Relaxed structures: CuBS2

In CuBS2, one B atom in 8 was replaced by Be, Si or Ge. All runs used one cell of 32 atoms, in which the atoms and the lattice relaxed.

CuBS2 (I-42d), relaxed in PBE+D3 (CP2K):
{"group": "I-42d", "cell": {"a": 4.991, "c": 9.016}, "sites": [["B", "4b", 0, 0, 0.5], ["Cu", "4a", 0, 0, 0], ["S", "8d", 0.1955, 0.25, 0.625]]}

Be substituting for B in CuBS2 (I-42d), 1 in 8, spin-polarized, relaxed in r2SCAN (VASP):
{"group": "I-4", "cell": {"a": 7.082, "c": 18.241}, "sites": [["B", "2a", 0, 0, 0], ["B", "2c", 0, 0.5, 0.25], ["B", "2d", 0, 0.5, 0.75], ["B", "8g", 0.2406, 0.7509, 0.8736], ["Be", "2b", 0, 0, 0.5], ["Cu", "4e", 0, 0, 0.2544], ["Cu", "4f", 0, 0.5, 0.5002], ["Cu", "8g", 0.2482, 0.7511, 0.6252], ["S", "8g", 0.0219, 0.7283, 0.8096], ["S", "8g", 0.0252, 0.2222, 0.0629], ["S", "8g", 0.0301, 0.7204, 0.3133], ["S", "8g", 0.0326, 0.2351, 0.5669]]}

Be substituting for B in CuBS2 (I-42d), 1 in 8, spin-polarized, relaxed in PBEsol (GPAW):
{"group": "I-4", "cell": {"a": 7.032, "c": 18.208}, "sites": [["B", "2a", 0, 0, 0], ["B", "2c", 0, 0.5, 0.25], ["B", "2d", 0, 0.5, 0.75], ["B", "8g", 0.2403, 0.7517, 0.8735], ["Be", "2b", 0, 0, 0.5], ["Cu", "4e", 0, 0, 0.2547], ["Cu", "4f", 0, 0.5, 0.0001], ["Cu", "8g", 0.2482, 0.7515, 0.6255], ["S", "8g", 0.0211, 0.7289, 0.8095], ["S", "8g", 0.0246, 0.2227, 0.0629], ["S", "8g", 0.03, 0.7205, 0.3135], ["S", "8g", 0.0322, 0.2356, 0.5669]]}

Si substituting for B in CuBS2 (I-42d), 1 in 8, relaxed in r2SCAN (VASP):
{"group": "I-4", "cell": {"a": 7.107, "c": 18.263}, "sites": [["B", "2a", 0, 0, 0], ["B", "2c", 0, 0.5, 0.25], ["B", "2d", 0, 0.5, 0.75], ["B", "8g", 0.2392, 0.7592, 0.8707], ["Cu", "4e", 0, 0, 0.2544], ["Cu", "4f", 0, 0.5, 0.0031], ["Cu", "8g", 0.2451, 0.2529, 0.3738], ["S", "8g", 0.0202, 0.7283, 0.8095], ["S", "8g", 0.0255, 0.2211, 0.0631], ["S", "8g", 0.0305, 0.2422, 0.5694], ["S", "8g", 0.0323, 0.7203, 0.3126], ["Si", "2b", 0, 0, 0.5]]}

Si substituting for B in CuBS2 (I-42d), 1 in 8, relaxed in PBEsol (GPAW):
{"group": "I-4", "cell": {"a": 7.068, "c": 18.191}, "sites": [["B", "2a", 0, 0, 0], ["B", "2c", 0, 0.5, 0.25], ["B", "2d", 0, 0.5, 0.75], ["B", "8g", 0.2382, 0.7591, 0.8708], ["Cu", "4e", 0, 0, 0.2548], ["Cu", "4f", 0, 0.5, 0.0038], ["Cu", "8g", 0.2443, 0.2523, 0.3738], ["S", "8g", 0.0188, 0.7289, 0.8093], ["S", "8g", 0.0251, 0.221, 0.0632], ["S", "8g", 0.0311, 0.2455, 0.5698], ["S", "8g", 0.0325, 0.7204, 0.3127], ["Si", "2b", 0, 0, 0.5]]}

Ge substituting for B in CuBS2 (I-42d), 1 in 8, relaxed in r2SCAN (VASP):
{"group": "I-4", "cell": {"a": 7.111, "c": 18.657}, "sites": [["B", "2a", 0, 0, 0], ["B", "2c", 0, 0.5, 0.25], ["B", "2d", 0, 0.5, 0.75], ["B", "8g", 0.2311, 0.758, 0.8695], ["Cu", "4e", 0, 0, 0.2593], ["Cu", "4f", 0, 0.5, 0.0048], ["Cu", "8g", 0.2457, 0.2526, 0.3721], ["Ge", "2b", 0, 0, 0.5], ["S", "8g", 0.017, 0.7338, 0.806], ["S", "8g", 0.0251, 0.2199, 0.0636], ["S", "8g", 0.0332, 0.2632, 0.5752], ["S", "8g", 0.0348, 0.7175, 0.3135]]}

Ge substituting for B in CuBS2 (I-42d), 1 in 8, relaxed in PBEsol (GPAW):
{"group": "I-4", "cell": {"a": 7.063, "c": 18.62}, "sites": [["B", "2a", 0, 0, 0], ["B", "2c", 0, 0.5, 0.25], ["B", "2d", 0, 0.5, 0.75], ["B", "8g", 0.2303, 0.7589, 0.8695], ["Cu", "4e", 0, 0, 0.26], ["Cu", "4f", 0, 0.5, 0.0056], ["Cu", "8g", 0.2451, 0.2524, 0.372], ["Ge", "2b", 0, 0, 0.5], ["S", "8g", 0.0158, 0.7345, 0.8058], ["S", "8g", 0.0245, 0.2199, 0.0637], ["S", "8g", 0.0331, 0.2652, 0.5753], ["S", "8g", 0.0351, 0.7173, 0.3137]]}

Ge substituting for B in CuBS2 (I-42d), 1 in 8, relaxed in PBE+D3 (CP2K):
{"group": "I-4", "cell": {"a": 7.115, "c": 18.634}, "sites": [["B", "2a", 0, 0, 0], ["B", "2c", 0, 0.5, 0.25], ["B", "2d", 0, 0.5, 0.75], ["B", "8g", 0.2304, 0.7584, 0.8694], ["Cu", "4e", 0, 0, 0.2599], ["Cu", "4f", 0, 0.5, 0.0052], ["Cu", "8g", 0.246, 0.2538, 0.3724], ["Ge", "2b", 0, 0, 0.5], ["S", "8g", 0.017, 0.7336, 0.8057], ["S", "8g", 0.0262, 0.219, 0.0635], ["S", "8g", 0.0337, 0.2639, 0.5755], ["S", "8g", 0.0356, 0.7163, 0.3137]]}
